Computed properties of YScIrZn (F-43m)

The starting structure is a calculated one from the Alexandria database (agm001318432).

How was it computed?
We optimised the atoms and lattice with plane-wave r2SCAN in our DFT code, keeping the symmetry. For comparison we relaxed it with the hybrid HSE06 (our DFT code).

Computing times, on virtual CPUs of a shared AMD EPYC server
Method | k-points | One run
r2SCAN (our DFT code) | 9×9×9 | 22 s on 1 CPU
LAK (VASP) | 9×9×9 | not given
r2SCAN-L (VASP) | 9×9×9 | not given
HSE06 (our DFT code) | 7×7×7 | 56 s on 2 CPUs
One run is the wall time to compute the 4-atom cell from scratch, at fixed geometry with those k-points, plus any analysis of its bands, orbitals and charges, which differs between methods.

The plasma energy is the unscreened one, from the bands' slopes on the Fermi surface, which was sampled on a fine grid of its own, and not on the k-mesh. It is not the plasmon's energy, which is shifted by transitions between bands. Among metals that have been measured, Drude fits to optical data mostly come within 10% of such values for simple and noble metals. They are up to about 40% lower for transition metals and their compounds, and lower still for strongly correlated ones. Spin-orbit coupling can matter with Ir: in tests on metals with 5d elements, it lowered the plasma energy by 5% typically and 17% at most. The resistivity is only the part that phonons cause in a perfect, ordered crystal, by the Boltzmann equation with harmonic phonons and no thermal expansion. In tests, half of 74 compounds measured 1.1 to 2 times r2SCAN's value, or 1.2 to 2.1 times PBEsol's, in part from their defects. A quarter measured more, carbides often several times as much, and a few about a third less than was computed. Spin-orbit coupling is left out, and can matter with Ir: in tests with Ta, W, Re, Ir and Pt, leaving it out put the resistivity 4 to 36% low. HSE06 tends to make a metal's bands too wide and its moments too large, so a GGA is often nearer to measurement.

Where are the atoms?
The crystal is cubic (F-43m). Its primitive cell in JSON:
{"lattice_angstrom": [[0.0, 3.3735, 3.3735], [3.3735, 0.0, 3.3735], [3.3735, 3.3735, 0.0]], "species": ["Sc", "Zn", "Y", "Ir"], "fractional": [[0.5, 0.5, 0.5], [0.25, 0.25, 0.25], [0.0, 0.0, 0.0], [0.75, 0.75, 0.75]]}

What is known of its stability?
At 0 K, r2SCAN finds no imaginary vibration in a supercell of 108 atoms.

What does the calculation predict?
Method | Formation energy (eV/atom) | Volume per atom (Å³) | Resistivity from phonons at 300 K (mean over directions), in μΩ cm | Drude plasma energy (mean over directions), in eV
r2SCAN | −0.698 | 19.20 | 20.3 | 5.04
HSE06 | −0.710 | 19.24 | n/a | n/a

It has no band gap in r2SCAN. It has none in HSE06 either.